Relaxed structures: Si4Ge3Sn

Hydrostatic pressure was applied to Si4Ge3Sn. The atoms and the lattice relaxed at each pressure.

Si4Ge3Sn (Amm2), relaxed in HSE06 (VASP):
{"group": "Amm2", "cell": {"a": 3.998, "b": 8.023, "c": 11.338}, "sites": [["Ge", "2b", 0.5, 0, 0.6348], ["Ge", "4e", 0.5, 0.2475, 0.2515], ["Si", "2a", 0, 0, 0.9993], ["Si", "2b", 0.5, 0, 0.1219], ["Si", "4d", 0, 0.2376, 0.8721], ["Sn", "2a", 0, 0, 0.4968]]}

Si4Ge3Sn (Amm2), relaxed in PBEsol (GPAW):
{"group": "Amm2", "cell": {"a": 3.996, "b": 8.037, "c": 11.33}, "sites": [["Ge", "2b", 0.5, 0, 0.6351], ["Ge", "4e", 0.5, 0.2471, 0.2514], ["Si", "2a", 0, 0, 0.9993], ["Si", "2b", 0.5, 0, 0.1217], ["Si", "4d", 0, 0.2373, 0.8724], ["Sn", "2a", 0, 0, 0.4964]]}

Si4Ge3Sn (Amm2), relaxed in optB88-vdW (VASP):
{"group": "Amm2", "cell": {"a": 4.044, "b": 8.145, "c": 11.471}, "sites": [["Ge", "2b", 0.5, 0, 0.635], ["Ge", "4e", 0.5, 0.2469, 0.2516], ["Si", "2a", 0, 0, 0.9989], ["Si", "2b", 0.5, 0, 0.121], ["Si", "4d", 0, 0.2368, 0.8729], ["Sn", "2a", 0, 0, 0.4961]]}

Si4Ge3Sn (Amm2), relaxed in mBEEF (VASP):
{"group": "Amm2", "cell": {"a": 3.999, "b": 7.99, "c": 11.29}, "sites": [["Ge", "2b", 0.5, 0, 0.6389], ["Ge", "4e", 0.5, 0.2408, 0.2522], ["Si", "2a", 0, 0, 0.9953], ["Si", "2b", 0.5, 0, 0.1179], ["Si", "4d", 0, 0.2413, 0.8714], ["Sn", "2a", 0, 0, 0.5007]]}

Si4Ge3Sn (Amm2), at 1 GPa, relaxed in HSE06 (VASP):
{"group": "Amm2", "cell": {"a": 3.982, "b": 7.991, "c": 11.291}, "sites": [["Ge", "2b", 0.5, 0, 0.6349], ["Ge", "4e", 0.5, 0.2473, 0.2515], ["Si", "2a", 0, 0, 0.9994], ["Si", "2b", 0.5, 0, 0.1219], ["Si", "4d", 0, 0.2375, 0.872], ["Sn", "2a", 0, 0, 0.4967]]}

Si4Ge3Sn (Amm2), at 1 GPa, relaxed in PBEsol (GPAW):
{"group": "Amm2", "cell": {"a": 3.979, "b": 8.003, "c": 11.282}, "sites": [["Ge", "2b", 0.5, 0, 0.6352], ["Ge", "4e", 0.5, 0.2469, 0.2514], ["Si", "2a", 0, 0, 0.9994], ["Si", "2b", 0.5, 0, 0.1216], ["Si", "4d", 0, 0.2372, 0.8724], ["Sn", "2a", 0, 0, 0.4963]]}

Si4Ge3Sn (Amm2), at 1 GPa, relaxed in optB88-vdW (VASP):
{"group": "Amm2", "cell": {"a": 4.024, "b": 8.105, "c": 11.417}, "sites": [["Ge", "2b", 0.5, 0, 0.6352], ["Ge", "4e", 0.5, 0.2467, 0.2516], ["Si", "2a", 0, 0, 0.9991], ["Si", "2b", 0.5, 0, 0.121], ["Si", "4d", 0, 0.2366, 0.8728], ["Sn", "2a", 0, 0, 0.496]]}

Si4Ge3Sn (Amm2), at 2 GPa, relaxed in HSE06 (VASP):
{"group": "Amm2", "cell": {"a": 3.966, "b": 7.96, "c": 11.247}, "sites": [["Ge", "2b", 0.5, 0, 0.6351], ["Ge", "4e", 0.5, 0.2471, 0.2515], ["Si", "2a", 0, 0, 0.9995], ["Si", "2b", 0.5, 0, 0.1219], ["Si", "4d", 0, 0.2374, 0.872], ["Sn", "2a", 0, 0, 0.4966]]}

Si4Ge3Sn (Amm2), at 2 GPa, relaxed in PBEsol (GPAW):
{"group": "Amm2", "cell": {"a": 3.962, "b": 7.97, "c": 11.237}, "sites": [["Ge", "2b", 0.5, 0, 0.6354], ["Ge", "4e", 0.5, 0.2467, 0.2514], ["Si", "2a", 0, 0, 0.9995], ["Si", "2b", 0.5, 0, 0.1216], ["Si", "4d", 0, 0.237, 0.8723], ["Sn", "2a", 0, 0, 0.4962]]}

Si4Ge3Sn (Amm2), at 2 GPa, relaxed in r2SCAN (VASP):
{"group": "Amm2", "cell": {"a": 3.969, "b": 7.965, "c": 11.236}, "sites": [["Ge", "2b", 0.5, 0, 0.6351], ["Ge", "4e", 0.5, 0.2474, 0.2515], ["Si", "2a", 0, 0, 0.9996], ["Si", "2b", 0.5, 0, 0.1221], ["Si", "4d", 0, 0.2371, 0.8719], ["Sn", "2a", 0, 0, 0.4965]]}

Si4Ge3Sn (Amm2), at 2 GPa, relaxed in optB88-vdW (VASP):
{"group": "Amm2", "cell": {"a": 4.005, "b": 8.07, "c": 11.365}, "sites": [["Ge", "2b", 0.5, 0, 0.6353], ["Ge", "4e", 0.5, 0.2464, 0.2516], ["Si", "2a", 0, 0, 0.9992], ["Si", "2b", 0.5, 0, 0.121], ["Si", "4d", 0, 0.2365, 0.8728], ["Sn", "2a", 0, 0, 0.4959]]}

Si4Ge3Sn (Amm2), at 4 GPa, relaxed in HSE06 (VASP):
{"group": "Amm2", "cell": {"a": 3.936, "b": 7.903, "c": 11.166}, "sites": [["Ge", "2b", 0.5, 0, 0.6353], ["Ge", "4e", 0.5, 0.2467, 0.2515], ["Si", "2a", 0, 0, 0.9997], ["Si", "2b", 0.5, 0, 0.1219], ["Si", "4d", 0, 0.2371, 0.8719], ["Sn", "2a", 0, 0, 0.4964]]}

Si4Ge3Sn (Amm2), at 4 GPa, relaxed in PBEsol (GPAW):
{"group": "Amm2", "cell": {"a": 3.932, "b": 7.909, "c": 11.153}, "sites": [["Ge", "2b", 0.5, 0, 0.6356], ["Ge", "4e", 0.5, 0.2462, 0.2514], ["Si", "2a", 0, 0, 0.9996], ["Si", "2b", 0.5, 0, 0.1216], ["Si", "4d", 0, 0.2367, 0.8722], ["Sn", "2a", 0, 0, 0.496]]}

Si4Ge3Sn (Amm2), at 4 GPa, relaxed in r2SCAN (VASP):
{"group": "Amm2", "cell": {"a": 3.939, "b": 7.907, "c": 11.154}, "sites": [["Ge", "2b", 0.5, 0, 0.6353], ["Ge", "4e", 0.5, 0.247, 0.2515], ["Si", "2a", 0, 0, 0.9997], ["Si", "2b", 0.5, 0, 0.1221], ["Si", "4d", 0, 0.2369, 0.8718], ["Sn", "2a", 0, 0, 0.4963]]}

Si4Ge3Sn (Amm2), at 4 GPa, relaxed in optB88-vdW (VASP):
{"group": "Amm2", "cell": {"a": 3.971, "b": 8.005, "c": 11.271}, "sites": [["Ge", "2b", 0.5, 0, 0.6356], ["Ge", "4e", 0.5, 0.246, 0.2516], ["Si", "2a", 0, 0, 0.9993], ["Si", "2b", 0.5, 0, 0.1209], ["Si", "4d", 0, 0.2362, 0.8727], ["Sn", "2a", 0, 0, 0.4957]]}
